Relaxed structures: Fe

In pure Fe, one Fe atom in 32 was replaced by Mn, Co or Mo. All runs used one cell of 32 atoms, in which the atoms and the lattice relaxed.

Fe (Im-3m), spin-polarized, relaxed in LDA (Quantum ESPRESSO):
{"group": "Im-3m", "cell": {"a": 2.755}, "sites": [["Fe", "2a", 0, 0, 0]]}

Co substituting for Fe in Fe (Im-3m), 1 in 32, spin-polarized, relaxed in LDA (Quantum ESPRESSO):
{"group": "Fm-3m", "cell": {"a": 11.025}, "sites": [["Co", "4a", 0, 0, 0], ["Fe", "4b", 0, 0, 0.5], ["Fe", "8c", 0.25, 0.25, 0.25], ["Fe", "24d", 0, 0.25, 0.25], ["Fe", "24e", 0, 0, 0.2499], ["Fe", "32f", 0.125, 0.125, 0.125], ["Fe", "32f", 0.1251, 0.1251, 0.3749]]}

Mo substituting for Fe in Fe (Im-3m), 1 in 32, spin-polarized, relaxed in LDA (Quantum ESPRESSO):
{"group": "Fm-3m", "cell": {"a": 11.078}, "sites": [["Fe", "4b", 0, 0, 0.5], ["Fe", "8c", 0.25, 0.25, 0.25], ["Fe", "24d", 0, 0.25, 0.25], ["Fe", "24e", 0, 0, 0.2514], ["Fe", "32f", 0.1247, 0.1247, 0.3753], ["Fe", "32f", 0.1269, 0.1269, 0.1269], ["Mo", "4a", 0, 0, 0]]}
